Relaxed structures from a DFT study of Sn on Pb's site in Pb2ZrTiO6 (R3m)

They can include metastable forms and reference structures, such as a clean host or a free molecule. Learned potentials proposed many of the starting structures, and made any amorphous part.

A periodic cell (O78Pb25SnTi13Zr13, charge +2), relaxed in r2SCAN:
130
Lattice="11.4679 -3.3105 4.7477 8.6009 1.6552 -9.4954 2.867 8.2762 9.4954" pbc="T T T"
O 9.846 2.794 -7.6
Ti 8.572 1.685 -6.144
O 10.093 0.913 -5.361
O 7.248 0.681 -5.34
O 13.02 0.729 -5.298
O 8.422 3.274 -5.234
Pb 11.504 3.329 -4.776
Zr 11.485 -0.007 -3.879
Zr 17.182 -0.021 -3.889
Zr 8.602 4.968 -3.861
O 18.703 -1.072 -2.922
O 12.94 -0.974 -2.857
O 17.429 1.747 -2.925
O 5.94 1.77 -2.899
O 11.608 1.761 -2.883
O 12.755 4.23 -2.864
O 15.676 -0.748 -2.831
O 10.04 3.975 -2.837
O 6.992 4.255 -2.841
Pb 14.307 1.675 -2.459
Pb 11.415 6.62 -2.503
Pb 8.599 1.639 -2.43
Ti 14.33 -1.655 -1.493
Ti 5.771 3.29 -1.491
Ti 11.455 3.298 -1.484
Ti 17.193 3.304 -1.51
O 12.95 7.19 -0.656
O 4.431 2.228 -0.579
O 15.838 2.354 -0.568
O 7.262 2.587 -0.564
O 12.972 2.585 -0.582
O 18.685 2.616 -0.557
O 17.025 4.984 -0.592
O 10.085 7.58 -0.583
O 2.081 0.019 -0.488
O 8.477 -0.017 -0.537
O 14.178 -0.029 -0.524
O 10.128 2.34 -0.521
O 11.311 4.932 -0.516
Pb 5.825 -0.013 -0.087
Pb 11.505 -0.037 -0.074
Pb 14.311 4.958 -0.063
Pb 17.181 0.008 -0.024
Pb 8.608 4.921 -0.038
Sn 0.184 0.315 0.356
Zr 11.462 6.646 0.814
Zr 8.661 1.615 0.932
Zr 14.343 1.668 0.884
Zr 2.979 1.755 0.873
Zr 17.169 6.62 0.857
O 11.748 8.571 1.578
O 11.759 -1.551 1.824
O 18.638 5.635 1.842
O 4.292 0.579 1.855
O 15.753 0.644 1.912
O 6.993 0.939 1.865
O 12.711 0.949 1.9
O 3.121 3.432 1.903
O 8.754 3.406 1.878
O 14.419 3.42 1.874
O 20.183 3.418 1.87
O 7.201 5.64 1.902
O 12.889 5.688 1.901
O 9.912 5.908 1.907
O 15.611 5.861 1.904
O 9.993 0.538 2.016
Pb 8.506 -1.765 2.231
Pb 14.386 8.265 2.25
Pb 14.305 -1.648 2.25
Pb 5.826 3.33 2.297
Pb 17.255 3.299 2.29
Pb 11.503 3.431 2.266
Pb 8.543 8.266 2.304
Ti 5.755 0.006 3.24
Ti 11.578 0.013 3.222
Ti 14.355 4.98 3.25
Ti 8.618 4.992 3.263
Ti 20.073 4.97 3.258
O 7.356 -0.66 4.158
O 13.121 -0.559 4.174
O 17.064 1.599 4.233
O 5.611 1.661 4.176
O 7.261 4.026 4.198
O 12.954 4.007 4.172
O 18.677 4.014 4.158
O 10.106 4.245 4.185
O 15.813 4.223 4.193
O 4.391 4.316 4.231
O 8.482 6.612 4.23
O 14.251 6.603 4.207
O 19.832 6.609 4.177
O 10.545 -1.46 4.274
O 11.274 1.542 4.269
Pb 5.657 6.62 4.647
Pb 8.581 1.695 4.666
Pb 14.355 1.726 4.658
Pb 11.449 6.634 4.72
Pb 17.198 6.571 4.674
Zr 5.746 3.326 5.634
Zr 11.477 3.31 5.607
Zr 17.211 3.297 5.625
Zr 8.545 8.261 5.673
O 4.291 7.178 6.542
O 7.172 2.271 6.617
O 12.914 2.287 6.621
O 9.864 2.616 6.643
O 11.577 5.061 6.624
O 17.371 5.071 6.607
O 10.06 7.308 6.624
O 12.765 7.513 6.634
O 15.619 2.614 6.668
O 5.959 5.075 6.672
O 6.971 7.645 6.783
Pb 11.485 0.131 7.017
Pb 8.699 4.899 7.007
Pb 14.355 4.96 7.034
Ti 14.353 1.676 8.006
Ti 5.667 6.539 7.964
Ti 11.484 6.623 7.993
O 12.984 0.708 8.939
O 14.192 3.317 8.922
O 15.841 5.643 8.897
O 10.071 5.703 8.916
O 12.956 5.907 8.945
O 18.689 5.887 8.948
O 7.104 6.04 9.068
Pb 11.445 3.302 9.445
Zr 14.315 4.962 10.382
O 12.736 4.221 11.387
O 8.829 6.694 11.406

A periodic cell (O78Pb25SnTi13Zr13, charge +1, atomic moments summing to 0.8 μB), relaxed in r2SCAN:
130
Lattice="11.4679 -3.3105 4.7477 8.6009 1.6552 -9.4954 2.867 8.2762 9.4954" pbc="T T T"
O 9.965 2.583 -7.595
Ti 8.619 1.652 -6.183
O 7.211 0.752 -5.38
O 12.948 0.784 -5.312
O 10.07 0.859 -5.319
O 15.805 0.876 -5.289
O 8.522 3.289 -5.309
Pb 11.516 3.304 -4.77
Zr 11.497 -0.015 -3.867
Zr 17.241 -0.018 -3.897
Zr 8.621 4.961 -3.866
O 18.848 -0.961 -3.036
O 12.988 -0.93 -2.856
O 15.716 -0.847 -2.857
O 17.293 1.723 -2.862
O 5.862 1.768 -2.908
O 11.559 1.75 -2.886
O 10.106 4.02 -2.879
O 12.807 4.155 -2.855
O 7.068 4.153 -2.85
Pb 11.483 6.623 -2.466
Pb 8.604 1.65 -2.445
Pb 14.369 1.639 -2.438
Ti 14.344 -1.659 -1.493
Ti 5.757 3.298 -1.515
Ti 11.477 3.291 -1.499
Ti 17.219 3.288 -1.504
O 8.536 -0.007 -0.559
O 14.316 -0.014 -0.562
O 4.311 2.362 -0.63
O 10.059 2.413 -0.593
O 15.802 2.434 -0.569
O 7.192 2.503 -0.569
O 12.924 2.493 -0.561
O 18.669 2.531 -0.557
O 17.15 4.975 -0.595
O 12.941 7.261 -0.64
O 10.057 7.467 -0.576
O 11.396 4.927 -0.54
O 2.466 -0.079 -0.445
Pb 5.869 -0.039 -0.046
Pb 11.492 0.004 -0.034
Pb 17.2 0.006 -0.031
Pb 14.34 4.947 -0.041
Pb 8.615 4.984 -0.044
Sn 0.341 0.086 0.288
Zr 11.483 6.595 0.839
Zr 2.998 1.716 0.878
Zr 8.637 1.668 0.881
Zr 14.351 1.653 0.887
Zr 17.206 6.606 0.871
O 11.735 8.46 1.703
O 11.541 -1.561 1.872
O 4.395 0.7 1.866
O 15.852 0.715 1.865
O 7.092 0.826 1.886
O 10.148 0.762 1.857
O 12.848 0.764 1.904
O 2.969 3.425 1.883
O 8.68 3.431 1.865
O 14.371 3.4 1.886
O 20.131 3.4 1.87
O 7.245 5.716 1.884
O 12.96 5.7 1.886
O 18.675 5.653 1.853
O 9.941 5.849 1.903
O 15.656 5.786 1.877
Pb 8.595 -1.687 2.303
Pb 14.235 -1.622 2.293
Pb 5.816 3.334 2.325
Pb 11.505 3.321 2.315
Pb 17.256 3.307 2.303
Pb 8.521 8.225 2.306
Pb 14.413 8.238 2.297
Ti 5.757 -0.002 3.255
Ti 11.457 -0.007 3.257
Ti 8.628 4.972 3.257
Ti 14.351 4.966 3.25
Ti 20.101 4.964 3.252
O 10.017 -0.83 4.143
O 12.867 -0.851 4.23
O 17.148 1.616 4.2
O 5.691 1.663 4.175
O 11.441 1.654 4.179
O 7.216 4.079 4.166
O 12.947 4.085 4.193
O 15.793 4.147 4.178
O 18.663 4.069 4.165
O 4.356 4.212 4.192
O 10.085 4.192 4.177
O 8.539 6.613 4.21
O 14.312 6.615 4.182
O 19.938 6.623 4.151
Pb 8.615 1.617 4.707
Pb 14.342 1.727 4.705
Pb 5.709 6.633 4.71
Pb 11.46 6.614 4.726
Pb 17.262 6.616 4.708
Zr 5.763 3.305 5.629
Zr 11.477 3.307 5.627
Zr 17.209 3.303 5.615
Zr 8.572 8.271 5.65
O 7.24 2.355 6.61
O 12.966 2.375 6.624
O 9.928 2.481 6.625
O 15.657 2.503 6.632
O 5.862 5.073 6.619
O 11.507 5.065 6.628
O 17.301 5.057 6.622
O 4.333 7.288 6.599
O 10.101 7.363 6.615
O 12.808 7.438 6.631
O 7.017 7.542 6.717
Pb 11.548 0.033 7.043
Pb 8.644 4.931 7.053
Pb 14.352 4.979 7.069
Ti 14.365 1.667 8.005
Ti 5.723 6.569 7.988
Ti 11.486 6.62 7.993
O 12.942 0.767 8.916
O 14.286 3.312 8.928
O 15.809 5.733 8.933
O 10.05 5.769 8.923
O 12.934 5.833 8.924
O 18.669 5.814 8.932
O 7.168 5.879 8.963
Pb 11.448 3.287 9.457
Zr 14.318 4.956 10.392
O 12.757 4.138 11.365
O 8.709 6.701 11.388

A periodic cell (O36Pb11SnTi6Zr6), relaxed in r2SCAN:
60
Lattice="5.7339 -6.621 -4.7477 -2.867 8.2762 -4.7477 5.7339 6.621 4.7477" pbc="T T T"
Sn 2.981 1.632 -9.285
O 4.245 2.387 -7.666
Ti 2.839 1.63 -6.193
O 5.74 -1.677 -5.311
O 4.335 0.802 -5.336
O 2.941 3.272 -5.291
O 7.126 5.735 -5.266
O 1.438 5.776 -5.293
O 4.3 5.77 -5.312
Pb 5.707 3.333 -4.791
Zr 5.704 -0.002 -3.873
Zr 2.843 4.939 -3.895
Zr 8.593 4.931 -3.893
O 7.178 -0.952 -2.866
O 4.197 -0.926 -2.87
O 5.739 1.743 -2.862
O 4.437 4.134 -2.882
O 2.995 6.693 -2.869
O 8.702 6.715 -2.907
O 7.317 8.995 -2.878
O 4.231 9.083 -2.861
O 1.39 4.04 -2.841
O 7.136 4.04 -2.83
O 1.525 8.99 -2.827
Pb 5.899 -3.235 -2.47
Pb 2.738 1.649 -2.428
Pb 8.579 1.67 -2.434
Pb 5.594 6.505 -2.446
Pb -0.068 6.616 -2.447
Ti 2.907 -1.66 -1.493
Ti 8.668 -1.678 -1.498
Ti -0.009 3.294 -1.492
Ti 5.729 3.273 -1.497
Ti 2.858 8.244 -1.495
O 2.831 -0.023 -0.564
O 8.49 -0.021 -0.555
O 4.285 2.476 -0.569
O 9.995 2.496 -0.573
O 5.744 4.943 -0.555
O 4.332 7.423 -0.563
O 4.338 12.343 -0.561
O 1.422 2.481 -0.541
O 7.138 2.45 -0.534
O 1.481 7.389 -0.535
O 7.223 7.414 -0.499
O 2.926 9.886 -0.542
Pb 5.877 -0.036 -0.066
Pb 2.798 4.955 -0.051
Pb 8.558 4.932 -0.047
Pb 5.684 9.912 -0.041
Zr 2.952 1.636 0.873
Zr 8.669 1.611 0.872
Zr 5.703 6.584 0.9
O 2.786 3.373 1.897
O 8.524 3.365 1.875
O 4.152 5.727 1.889
O 7.231 5.69 1.878
O 5.751 8.358 1.874
O 4.41 10.697 1.868
Pb 5.957 3.279 2.28

A periodic cell (O36Pb11SnTi6Zr6, charge +2), relaxed in r2SCAN:
60
Lattice="5.7339 -6.621 -4.7477 -2.867 8.2762 -4.7477 5.7339 6.621 4.7477" pbc="T T T"
O 4.084 2.111 -8.068
Ti 2.828 1.663 -6.212
O 4.295 0.838 -5.371
O 3.008 3.362 -5.416
O 5.867 -1.563 -5.34
O 1.319 5.802 -5.297
O 7.176 5.842 -5.23
O 4.326 6.046 -5.193
Pb 3 -1.596 -4.918
Pb 5.687 3.233 -4.825
Sn 8.286 7.808 -4.451
Zr 5.847 0.006 -3.875
Zr 8.565 4.802 -3.868
Zr 2.84 5.015 -3.948
O 4.308 -1.028 -2.94
O 5.491 1.746 -2.863
O 7.121 3.883 -2.884
O 1.411 3.988 -2.931
O 4.38 4.189 -2.875
O 4.264 8.9 -2.938
O 1.456 9.068 -2.879
O 7.321 9.068 -2.928
O 8.311 6.606 -2.798
O 2.737 6.68 -2.789
O 7.383 -0.658 -2.724
Pb 5.479 -3.3 -2.577
Pb 8.825 1.557 -2.48
Pb 2.932 1.821 -2.532
Pb 5.587 6.527 -2.523
Pb 0.047 6.641 -2.513
Ti 8.572 -1.773 -1.598
Ti 2.858 -1.495 -1.554
Ti 5.784 3.27 -1.508
Ti 0.039 3.355 -1.478
Ti 2.869 8.294 -1.534
O 3.099 0.125 -0.713
O 9.342 0.065 -0.587
O 7.121 2.299 -0.569
O 1.442 2.557 -0.569
O 5.831 4.964 -0.628
O 4.252 7.383 -0.553
O 3.044 10.004 -0.637
O 4.254 2.644 -0.506
O 10.008 2.779 -0.453
O 1.419 7.637 -0.489
O 7.16 7.635 -0.473
O 4.003 13.032 -0.48
Pb 3.029 4.947 -0.222
Pb 5.665 0.037 -0.099
Pb 5.755 9.892 -0.056
Zr 2.8 1.643 0.803
Zr 5.791 6.618 0.843
Zr 8.567 1.686 0.864
O 4.338 5.54 1.778
O 7.343 5.745 1.793
O 5.583 8.336 1.94
O 4.463 10.829 1.852
O 2.734 3.336 2.018
O 8.529 3.322 2.009
Pb 5.746 3.452 2.26

A periodic cell (O36Pb11SnTi6Zr6, charge +2), relaxed in r2SCAN:
60
Lattice="5.7339 -6.621 -4.7477 -2.867 8.2762 -4.7477 5.7339 6.621 4.7477" pbc="T T T"
O 3.933 2.49 -7.939
Ti 2.861 1.666 -6.176
O 4.302 0.802 -5.424
O 7.191 5.623 -5.42
O 1.475 5.805 -5.366
O 5.684 -1.773 -5.199
O 2.845 3.252 -5.238
O 4.412 5.793 -5.195
Pb 2.981 -1.555 -4.859
Pb 5.878 3.346 -4.887
Pb 0.031 3.371 -4.858
Sn 8.055 8.546 -4.357
Zr 8.629 4.959 -3.951
Zr 5.838 -0.005 -3.861
Zr 2.912 4.97 -3.916
O 8.354 6.898 -3.185
O 4.242 -0.811 -2.882
O 5.728 1.798 -2.932
O 1.227 4.221 -2.92
O 6.967 4.263 -2.899
O 2.782 6.72 -2.887
O 1.307 8.973 -2.794
O 4.048 9.15 -2.819
O 7.3 -0.814 -2.72
O 4.256 4.07 -2.722
O 7.07 9.192 -2.688
Pb 5.485 -3.241 -2.588
Pb 3.08 1.681 -2.527
Pb 8.856 1.755 -2.544
Pb 5.732 6.47 -2.513
Pb 0.168 6.679 -2.529
Ti 0.163 3.338 -1.551
Ti 8.591 -1.719 -1.527
Ti 2.804 -1.629 -1.522
Ti 5.771 3.308 -1.536
Ti 2.879 8.261 -1.489
O 7.322 2.513 -0.683
O 1.647 2.604 -0.719
O 2.957 -0.031 -0.559
O 1.436 7.311 -0.59
O 7.246 7.316 -0.59
O 4.381 12.281 -0.554
O 4.442 2.356 -0.52
O 5.693 4.913 -0.516
O 4.27 7.416 -0.549
O 10.399 2.086 -0.44
O 2.737 9.796 -0.387
O 8.998 -0.142 -0.314
Pb 5.49 -0.064 -0.11
Pb 2.987 5.023 -0.122
Zr 2.818 1.677 0.799
Zr 8.354 1.705 0.898
Zr 5.79 6.642 0.869
O 8.735 3.445 1.792
O 5.742 8.426 1.795
O 2.906 3.409 1.859
O 4.31 5.716 1.91
O 7.243 5.695 1.924
O 4.189 10.632 2.056
Pb 5.577 3.499 2.167

A periodic cell (O36Pb11SnTi6Zr6, charge +2), relaxed in HSE06:
60
Lattice="5.7339 -6.621 -4.7477 -2.867 8.2762 -4.7477 5.7339 6.621 4.7477" pbc="T T T"
Sn 3.026 1.979 -9.091
O 3.095 0.284 -7.921
O 4.086 2.777 -7.561
Ti 2.809 1.695 -6.109
O 4.29 0.908 -5.318
O 4.291 5.718 -5.268
O 7.167 5.882 -5.296
O 5.536 -1.797 -5.156
O 2.634 3.255 -5.177
O 1.329 5.982 -5.187
Pb 5.818 3.351 -4.77
Pb 2.913 8.183 -4.802
Zr 8.642 4.967 -3.884
Zr 5.591 0.003 -3.837
Zr 2.862 4.952 -3.833
O 3.041 -3.213 -2.873
O 7.108 -0.949 -2.869
O 0.238 1.737 -2.909
O 5.936 1.777 -2.881
O 7.03 4.287 -2.862
O 1.374 8.886 -2.87
O 7.209 8.873 -2.889
O 4.309 4.001 -2.791
O 1.239 4.246 -2.783
O 2.961 6.702 -2.836
O 4.169 9.171 -2.814
O 4.089 -0.644 -2.66
Pb 5.86 -3.173 -2.462
Pb 8.449 1.615 -2.489
Pb 5.697 6.572 -2.464
Pb 0.097 6.7 -2.499
Pb 2.685 1.594 -2.438
Ti 2.813 -1.793 -1.562
Ti 0.07 3.348 -1.468
Ti 5.672 3.316 -1.508
Ti 2.84 8.26 -1.457
Ti 8.634 -1.633 -1.444
O 7.359 2.641 -0.572
O 1.6 2.733 -0.559
O 1.452 7.312 -0.559
O 7.217 7.294 -0.597
O 4.335 12.146 -0.646
O 8.368 -0.021 -0.523
O 4.446 2.299 -0.526
O 5.664 4.92 -0.546
O 4.289 7.514 -0.524
O 2.667 9.881 -0.505
O 2.042 0.048 -0.45
O 10.531 1.86 -0.428
Pb 8.386 4.923 -0.126
Pb 2.733 5.069 -0.036
Pb 5.714 9.902 0.012
Zr 8.559 1.607 0.889
Zr 2.941 1.769 0.876
Zr 5.652 6.602 0.913
O 7.128 5.548 1.818
O 2.915 3.429 1.926
O 4.12 5.851 1.945
O 4.249 10.565 2.003
Pb 5.718 3.363 2.306
